Relaxed structures: LiCrSe2

In LiCrSe2, every Se atom was replaced by S or Te. Each began in the structure of LiCrSe2, and the atoms and the lattice relaxed within its symmetry.

LiCrSe2 (P-3m1), spin-polarized, relaxed in PBEsol (VASP):
{"group": "P-3m1", "cell": {"a": 3.65, "c": 6.139}, "sites": [["Cr", "1b", 0, 0, 0.5], ["Li", "1a", 0, 0, 0], ["Se", "2d", "1/3", "2/3", 0.2756]]}

LiCrSe2 (P-3m1), spin-polarized, relaxed in WC (GPAW):
{"group": "P-3m1", "cell": {"a": 3.656, "c": 6.176}, "sites": [["Cr", "1b", 0, 0, 0.5], ["Li", "1a", 0, 0, 0], ["Se", "2d", "1/3", "2/3", 0.2765]]}

LiCrSe2 (P-3m1), spin-polarized, relaxed in TPSS (VASP):
{"group": "P-3m1", "cell": {"a": 3.675, "c": 6.195}, "sites": [["Cr", "1b", 0, 0, 0.5], ["Li", "1a", 0, 0, 0], ["Se", "2d", "1/3", "2/3", 0.2723]]}

LiCrS2 (P-3m1), spin-polarized, not the ground state, relaxed in PBEsol (VASP):
{"group": "P-3m1", "cell": {"a": 3.454, "c": 5.889}, "sites": [["Cr", "1b", 0, 0, 0.5], ["Li", "1a", 0, 0, 0], ["S", "2d", "1/3", "2/3", 0.2777]]}

LiCrS2 (P-3m1), spin-polarized, not the ground state, relaxed in WC (GPAW):
{"group": "P-3m1", "cell": {"a": 3.462, "c": 5.93}, "sites": [["Cr", "1b", 0, 0, 0.5], ["Li", "1a", 0, 0, 0], ["S", "2d", "1/3", "2/3", 0.2788]]}

LiCrTe2 (P-3m1), spin-polarized, relaxed in PBEsol (VASP):
{"group": "P-3m1", "cell": {"a": 3.989, "c": 6.437}, "sites": [["Cr", "1b", 0, 0, 0.5], ["Li", "1a", 0, 0, 0], ["Te", "2d", "1/3", "2/3", 0.2748]]}

LiCrTe2 (P-3m1), spin-polarized, relaxed in WC (GPAW):
{"group": "P-3m1", "cell": {"a": 3.985, "c": 6.493}, "sites": [["Cr", "1b", 0, 0, 0.5], ["Li", "1a", 0, 0, 0], ["Te", "2d", "1/3", "2/3", 0.2762]]}

LiCrTe2 (P-3m1), spin-polarized, relaxed in TPSS (VASP):
{"group": "P-3m1", "cell": {"a": 4.011, "c": 6.551}, "sites": [["Cr", "1b", 0, 0, 0.5], ["Li", "1a", 0, 0, 0], ["Te", "2d", "1/3", "2/3", 0.2727]]}

LiCrS2 (P-3m1), held on the lattice of LiCrSe2, spin-polarized, relaxed in PBEsol (VASP):
{"group": "P-3m1", "cell": {"a": 3.65, "c": 6.138}, "sites": [["Cr", "1b", 0, 0, 0.5], ["Li", "1a", 0, 0, 0], ["S", "2d", "1/3", "2/3", 0.294]]}

LiCrS2 (P-3m1), held on the lattice of LiCrSe2, spin-polarized, relaxed in WC (GPAW):
{"group": "P-3m1", "cell": {"a": 3.656, "c": 6.175}, "sites": [["Cr", "1b", 0, 0, 0.5], ["Li", "1a", 0, 0, 0], ["S", "2d", "1/3", "2/3", 0.2946]]}

LiCrS2 (P-3m1), held on the lattice of LiCrSe2, spin-polarized, relaxed in TPSS (VASP):
{"group": "P-3m1", "cell": {"a": 3.674, "c": 6.195}, "sites": [["Cr", "1b", 0, 0, 0.5], ["Li", "1a", 0, 0, 0], ["S", "2d", "1/3", "2/3", 0.2894]]}
